Relaxed structures: MnFeB3

Films of MnFeB3 with (001) faces were cut to different thicknesses. Each has the bulk's composition, and bare surfaces. Indices refer to the conventional cell of the ordered crystal (Cmcm). The in-plane lattice was held at the bulk's, and all atoms relaxed.

MnFeB3 (Cmcm), spin-polarized, relaxed in PBEsol:
{"group": "Cmcm", "cell": {"a": 2.874, "b": 17.686, "c": 2.943}, "sites": [["B", "4c", 0, 0.3233, 0.25], ["B", "4c", 0, 0.3789, 0.75], ["B", "4c", 0, 0.4756, 0.75], ["Fe", "4c", 0, 0.2037, 0.25], ["Mn", "4c", 0, 0.0731, 0.75]]}

The (001) surface of MnFeB3 (Cmcm), 5.9 Å film, spin-polarized, relaxed in r2SCAN:
20
Lattice="9.09 -0.0114 0 -0.4712 2.9001 0 0 0 17.4148" pbc="T T F"
B 6.772 1.1 6.432
B 8.408 1.366 6.443
Mn 1.317 0.214 6.555
B 2.854 1.952 6.554
Fe 4.966 2.295 6.661
Fe 3.637 0.591 7.942
B 5.817 0.945 7.914
B 0.177 1.517 7.93
B 1.88 1.794 7.988
Mn 7.352 2.683 7.967
Mn 1.267 0.206 9.448
B 6.738 1.095 9.427
B 8.442 1.372 9.485
B 2.802 1.944 9.501
Fe 4.982 2.298 9.473
Fe 3.653 0.594 10.753
B 5.765 0.937 10.861
Mn 7.302 2.675 10.86
B 0.211 1.523 10.972
B 1.847 1.788 10.983

The (001) surface of MnFeB3 (Cmcm), 5.9 Å film, spin-polarized, relaxed in PBEsol:
20
Lattice="8.9589 0 0 -0.4609 2.8364 0 0 0 17.4148" pbc="T T F"
B 6.673 1.084 6.416
B 8.306 1.35 6.424
Mn 1.312 0.213 6.628
B 2.827 1.915 6.555
Fe 4.891 2.25 6.646
B 5.709 0.928 7.9
B 0.168 1.483 7.934
Fe 3.557 0.578 7.988
B 1.86 1.758 7.992
Mn 7.253 2.634 7.999
Mn 1.245 0.202 9.416
B 6.638 1.079 9.422
Fe 4.941 2.258 9.427
B 8.33 1.353 9.481
B 2.789 1.909 9.514
Fe 3.607 0.586 10.768
Mn 7.186 2.623 10.787
B 5.671 0.921 10.86
B 0.192 1.487 10.991
B 1.825 1.752 10.999

The (001) surface of MnFeB3 (Cmcm), 7.4 Å film, spin-polarized, relaxed in r2SCAN:
25
Lattice="9.09 -0.0114 0 -0.4712 2.9001 0 0 0 18.8864" pbc="T T F"
B 6.767 1.099 6.436
B 8.403 1.365 6.436
B 2.867 1.954 6.546
Mn 1.315 0.214 6.566
Fe 4.963 2.295 6.652
B 5.812 0.944 7.926
B 0.172 1.516 7.922
Fe 3.648 0.593 7.983
B 1.878 1.793 7.968
Mn 7.337 2.68 7.962
Mn 1.262 0.205 9.443
B 6.731 1.094 9.443
B 8.427 1.369 9.443
B 2.785 1.941 9.443
Fe 4.99 2.299 9.443
Fe 3.648 0.593 10.903
B 1.878 1.793 10.918
Mn 7.337 2.68 10.924
B 5.812 0.944 10.96
B 0.172 1.516 10.964
Fe 4.963 2.295 12.235
Mn 1.315 0.214 12.32
B 2.867 1.954 12.341
B 8.403 1.365 12.45
B 6.767 1.099 12.451

The (001) surface of MnFeB3 (Cmcm), 7.4 Å film, spin-polarized, relaxed in PBEsol:
25
Lattice="8.9589 0 0 -0.4609 2.8364 0 0 0 18.8864" pbc="T T F"
B 6.655 1.081 6.443
B 8.291 1.347 6.435
B 2.835 1.916 6.541
Mn 1.302 0.212 6.616
Fe 4.885 2.249 6.661
B 5.682 0.923 7.93
B 0.17 1.483 7.932
Fe 3.551 0.577 7.995
B 1.861 1.758 7.977
Mn 7.234 2.631 8.009
Mn 1.273 0.207 9.443
B 6.626 1.077 9.443
B 8.315 1.351 9.443
B 2.846 1.918 9.443
Fe 4.977 2.264 9.443
Fe 3.551 0.577 10.891
B 1.861 1.758 10.909
Mn 7.234 2.631 10.878
B 5.682 0.923 10.956
B 0.17 1.483 10.954
Fe 4.885 2.249 12.225
Mn 1.302 0.212 12.27
B 2.835 1.916 12.346
B 6.655 1.081 12.444
B 8.291 1.347 12.452

The (001) surface of MnFeB3 (Cmcm), 8.8 Å film, spin-polarized, relaxed in r2SCAN:
30
Lattice="9.09 -0.0114 0 -0.4712 2.9001 0 0 0 20.358" pbc="T T F"
B 6.771 1.1 6.439
B 8.403 1.365 6.442
B 2.862 1.953 6.547
Mn 1.321 0.215 6.563
Fe 4.951 2.293 6.663
B 5.821 0.946 7.926
B 0.182 1.518 7.922
Fe 3.656 0.594 7.979
B 1.887 1.795 7.983
Mn 7.347 2.682 7.976
Mn 1.267 0.206 9.444
B 6.74 1.095 9.433
B 8.433 1.37 9.436
B 2.804 1.944 9.464
Fe 4.983 2.298 9.461
Fe 3.636 0.591 10.897
B 5.815 0.945 10.894
B 0.186 1.519 10.922
B 1.879 1.794 10.925
Mn 7.352 2.683 10.914
Mn 1.272 0.207 12.382
B 6.732 1.094 12.375
B 8.437 1.371 12.436
B 2.798 1.943 12.432
Fe 4.963 2.295 12.379
Fe 3.668 0.596 13.695
B 5.756 0.935 13.811
Mn 7.297 2.674 13.795
B 0.216 1.523 13.916
B 1.848 1.789 13.919

The (001) surface of MnFeB3 (Cmcm), 8.8 Å film, spin-polarized, relaxed in PBEsol:
30
Lattice="8.9589 0 0 -0.4609 2.8364 0 0 0 20.358" pbc="T T F"
B 6.664 1.083 6.432
B 8.304 1.349 6.434
B 2.83 1.915 6.542
Mn 1.312 0.213 6.621
Fe 4.89 2.25 6.644
B 5.684 0.924 7.912
B 0.177 1.484 7.936
Fe 3.56 0.578 7.979
B 1.871 1.76 7.989
Mn 7.241 2.632 7.997
B 6.623 1.076 9.428
B 8.311 1.35 9.441
Fe 4.949 2.26 9.428
Mn 1.279 0.208 9.456
B 2.847 1.918 9.468
Fe 3.549 0.577 10.93
B 5.652 0.918 10.89
B 0.187 1.486 10.917
B 1.875 1.76 10.93
Mn 7.219 2.629 10.902
Mn 1.257 0.204 12.361
B 6.627 1.077 12.369
B 8.321 1.352 12.422
B 2.814 1.913 12.446
Fe 4.938 2.258 12.379
Fe 3.608 0.586 13.714
Mn 7.186 2.623 13.737
B 5.668 0.921 13.816
B 0.194 1.487 13.924
B 1.834 1.754 13.926

The (001) surface of MnFeB3 (Cmcm), 10.3 Å film, spin-polarized, relaxed in r2SCAN:
35
Lattice="9.09 -0.0114 0 -0.4712 2.9001 0 0 0 21.8296" pbc="T T F"
B 6.766 1.099 6.443
B 8.397 1.364 6.442
Mn 1.317 0.214 6.557
B 2.864 1.954 6.55
Fe 4.947 2.292 6.664
B 5.815 0.945 7.928
B 0.178 1.517 7.92
Fe 3.654 0.594 7.99
B 1.882 1.794 7.98
Mn 7.343 2.681 7.976
B 6.731 1.094 9.446
B 8.424 1.369 9.433
Mn 1.27 0.206 9.454
B 2.808 1.945 9.458
Fe 4.99 2.299 9.458
Fe 3.635 0.591 10.915
B 5.791 0.941 10.915
B 0.185 1.518 10.915
B 1.879 1.794 10.915
Mn 7.356 2.684 10.915
Mn 1.27 0.206 12.376
B 6.731 1.094 12.384
B 8.424 1.369 12.397
B 2.808 1.945 12.372
Fe 4.99 2.299 12.372
Fe 3.654 0.594 13.84
B 1.882 1.794 13.849
B 5.815 0.945 13.901
B 0.178 1.517 13.909
Mn 7.343 2.681 13.854
Fe 4.947 2.292 15.166
Mn 1.317 0.214 15.273
B 2.864 1.954 15.279
B 6.766 1.099 15.387
B 8.397 1.364 15.387

The (001) surface of MnFeB3 (Cmcm), 10.3 Å film, spin-polarized, relaxed in PBEsol:
35
Lattice="8.9589 0 0 -0.4609 2.8364 0 0 0 21.8296" pbc="T T F"
B 6.66 1.082 6.432
B 8.298 1.348 6.432
B 2.827 1.915 6.535
Mn 1.307 0.212 6.617
Fe 4.89 2.25 6.643
B 5.68 0.923 7.916
B 0.169 1.483 7.932
Fe 3.554 0.577 7.975
B 1.866 1.759 7.98
Mn 7.235 2.631 7.997
Mn 1.27 0.206 9.443
B 6.615 1.075 9.438
B 8.307 1.35 9.442
Fe 4.951 2.26 9.41
B 2.848 1.918 9.452
Fe 3.572 0.58 10.915
B 5.652 0.918 10.915
B 0.194 1.487 10.915
B 1.879 1.761 10.915
Mn 7.211 2.627 10.915
Mn 1.27 0.206 12.386
B 6.615 1.075 12.391
B 8.307 1.35 12.388
B 2.848 1.918 12.378
Fe 4.951 2.26 12.42
B 1.866 1.759 13.849
Mn 7.235 2.631 13.832
Fe 3.554 0.577 13.855
B 5.68 0.923 13.914
B 0.169 1.483 13.898
Mn 1.307 0.212 15.213
Fe 4.89 2.25 15.186
B 2.827 1.915 15.294
B 6.66 1.082 15.398
B 8.298 1.348 15.398
